Relaxed structures: NaLi2AcP2

Biaxial strain was applied to NaLi2AcP2 in the (0001) plane. Positive strain is tensile. Indices refer to the conventional cell of the ordered crystal (P-3m1). The atoms and the rest of the lattice relaxed, so that the only stress is the imposed one.

NaLi2AcP2 (P-3m1), relaxed in LDA (VASP):
{"group": "P-3m1", "cell": {"a": 4.325, "c": 7.098}, "sites": [["Ac", "1b", 0, 0, 0.5], ["Li", "2d", "1/3", "2/3", 0.1441], ["Na", "1a", 0, 0, 0], ["P", "2d", "1/3", "2/3", 0.7608]]}

NaLi2AcP2 (P-3m1), relaxed in r2SCAN+D3(BJ) (our DFT code):
{"group": "P-3m1", "cell": {"a": 4.374, "c": 7.192}, "sites": [["Ac", "1b", 0, 0, 0.5], ["Li", "2d", "1/3", "2/3", 0.1423], ["Na", "1a", 0, 0, 0], ["P", "2d", "1/3", "2/3", 0.7618]]}

NaLi2AcP2 (P-3m1), -1.5% biaxial strain in the (0001) plane, relaxed in r2SCAN (our DFT code):
{"group": "P-3m1", "cell": {"a": 4.341, "c": 7.308}, "sites": [["Ac", "1b", 0, 0, 0.5], ["Li", "2d", "1/3", "2/3", 0.1453], ["Na", "1a", 0, 0, 0], ["P", "2d", "1/3", "2/3", 0.7615]]}

NaLi2AcP2 (P-3m1), -1.5% biaxial strain in the (0001) plane, relaxed in PBEsol (our DFT code):
{"group": "P-3m1", "cell": {"a": 4.301, "c": 7.237}, "sites": [["Ac", "1b", 0, 0, 0.5], ["Li", "2d", "1/3", "2/3", 0.1486], ["Na", "1a", 0, 0, 0], ["P", "2d", "1/3", "2/3", 0.7594]]}

NaLi2AcP2 (P-3m1), -1.5% biaxial strain in the (0001) plane, relaxed in LDA (VASP):
{"group": "P-3m1", "cell": {"a": 4.26, "c": 7.158}, "sites": [["Ac", "1b", 0, 0, 0.5], ["Li", "2d", "1/3", "2/3", 0.1452], ["Na", "1a", 0, 0, 0], ["P", "2d", "1/3", "2/3", 0.762]]}

NaLi2AcP2 (P-3m1), -3% biaxial strain in the (0001) plane, relaxed in r2SCAN (our DFT code):
{"group": "P-3m1", "cell": {"a": 4.275, "c": 7.372}, "sites": [["Ac", "1b", 0, 0, 0.5], ["Li", "2d", "1/3", "2/3", 0.1474], ["Na", "1a", 0, 0, 0], ["P", "2d", "1/3", "2/3", 0.7621]]}

NaLi2AcP2 (P-3m1), -3% biaxial strain in the (0001) plane, relaxed in PBEsol (our DFT code):
{"group": "P-3m1", "cell": {"a": 4.236, "c": 7.304}, "sites": [["Ac", "1b", 0, 0, 0.5], ["Li", "2d", "1/3", "2/3", 0.1502], ["Na", "1a", 0, 0, 0], ["P", "2d", "1/3", "2/3", 0.7602]]}

NaLi2AcP2 (P-3m1), -3% biaxial strain in the (0001) plane, relaxed in LDA (VASP):
{"group": "P-3m1", "cell": {"a": 4.196, "c": 7.223}, "sites": [["Ac", "1b", 0, 0, 0.5], ["Li", "2d", "1/3", "2/3", 0.1464], ["Na", "1a", 0, 0, 0], ["P", "2d", "1/3", "2/3", 0.7629]]}

NaLi2AcP2 (P-3m1), -4.5% biaxial strain in the (0001) plane, relaxed in r2SCAN (our DFT code):
{"group": "P-3m1", "cell": {"a": 4.208, "c": 7.443}, "sites": [["Ac", "1b", 0, 0, 0.5], ["Li", "2d", "1/3", "2/3", 0.1497], ["Na", "1a", 0, 0, 0], ["P", "2d", "1/3", "2/3", 0.7624]]}

NaLi2AcP2 (P-3m1), -4.5% biaxial strain in the (0001) plane, relaxed in PBEsol (our DFT code):
{"group": "P-3m1", "cell": {"a": 4.17, "c": 7.381}, "sites": [["Ac", "1b", 0, 0, 0.5], ["Li", "2d", "1/3", "2/3", 0.1522], ["Na", "1a", 0, 0, 0], ["P", "2d", "1/3", "2/3", 0.7606]]}

NaLi2AcP2 (P-3m1), -4.5% biaxial strain in the (0001) plane, relaxed in LDA (VASP):
{"group": "P-3m1", "cell": {"a": 4.131, "c": 7.294}, "sites": [["Ac", "1b", 0, 0, 0.5], ["Li", "2d", "1/3", "2/3", 0.1477], ["Na", "1a", 0, 0, 0], ["P", "2d", "1/3", "2/3", 0.7636]]}

NaLi2AcP2 (P-3m1), -4.5% biaxial strain in the (0001) plane, relaxed in r2SCAN+D3(BJ) (our DFT code):
{"group": "P-3m1", "cell": {"a": 4.177, "c": 7.37}, "sites": [["Ac", "1b", 0, 0, 0.5], ["Li", "2d", "1/3", "2/3", 0.1466], ["Na", "1a", 0, 0, 0], ["P", "2d", "1/3", "2/3", 0.7642]]}

NaLi2AcP2 (P-3m1), -4.5% biaxial strain in the (0001) plane, other dimensions held, relaxed in r2SCAN (our DFT code):
{"group": "P-3m1", "cell": {"a": 4.208, "c": 7.253}, "sites": [["Ac", "1b", 0, 0, 0.5], ["Li", "2d", "1/3", "2/3", 0.1435], ["Na", "1a", 0, 0, 0], ["P", "2d", "1/3", "2/3", 0.7649]]}

NaLi2AcP2 (P-3m1), -4.5% biaxial strain in the (0001) plane, other dimensions held, relaxed in PBEsol (our DFT code):
{"group": "P-3m1", "cell": {"a": 4.17, "c": 7.175}, "sites": [["Ac", "1b", 0, 0, 0.5], ["Li", "2d", "1/3", "2/3", 0.1458], ["Na", "1a", 0, 0, 0], ["P", "2d", "1/3", "2/3", 0.7634]]}

NaLi2AcP2 (P-3m1), -4.5% biaxial strain in the (0001) plane, other dimensions held, relaxed in LDA (VASP):
{"group": "P-3m1", "cell": {"a": 4.131, "c": 7.098}, "sites": [["Ac", "1b", 0, 0, 0.5], ["Li", "2d", "1/3", "2/3", 0.1429], ["Na", "1a", 0, 0, 0], ["P", "2d", "1/3", "2/3", 0.7658]]}

NaLi2AcP2 (P-3m1), -4.5% biaxial strain in the (0001) plane, other dimensions held, relaxed in SCAN+rVV10 (VASP):
{"group": "P-3m1", "cell": {"a": 4.174, "c": 7.225}, "sites": [["Ac", "1b", 0, 0, 0.5], ["Li", "2d", "1/3", "2/3", 0.144], ["Na", "1a", 0, 0, 0], ["P", "2d", "1/3", "2/3", 0.765]]}
